Crystal record: In3P2Sb (Pm)

In3P2Sb was modelled from In3P2As (Pm; itself made from InP by substitution) by replacing As by Sb.

Method
VASP relaxed the cell in PBEsol, with PBE PAW potentials (P, In_d, Sb), a 450 eV cutoff, Gaussian smearing of 0.02 eV. A copy was also relaxed with the machine-learned potential PET-OMat-S.

Computing times, on virtual CPUs of a shared server
Method | k-points | One run
PBEsol (VASP) | 4×7×3 | 3.7 min on 2 CPUs
PET-OMat-S | n/a | under 1 s on 1 CPU
One run is the wall time to compute the 12-atom cell from scratch, at fixed geometry with those k-points, plus any analysis of its bands, orbitals and charges, which differs between methods.

The formation energy's elemental references include orthorhombic P.

Structure
The crystal is monoclinic (Pm). Its primitive cell in fractional coordinates:
a, b, c = 7.47, 4.301, 10.538 Å; α, β, γ = 90°, 89.9°, 90°
P 0.991 0 0.2501
P 0.6749 0 0.9075
P 0.8392 0.5 0.5846
P 0.16 0.5 0.928
Sb 0.332 0 0.5893
Sb 0.5065 0.5 0.2402
In 0.9959 0 0.0052
In 0.3108 0 0.3259
In 0.6886 0 0.6653
In 0.5032 0.5 0.9757
In 0.8514 0.5 0.3414
In 0.1465 0.5 0.6868

Stability
At 0 K, PET-OMat-S finds no imaginary vibration in a supercell of 24 atoms.

Properties
Formation energy (eV/atom): PBEsol gives −0.123, PET-OMat-S gives −0.154
Volume per atom (Å³): PBEsol gives 28.21, PET-OMat-S gives 29.54
Bulk modulus (GPa): PET-OMat-S gives 47

It has no band gap in PBEsol.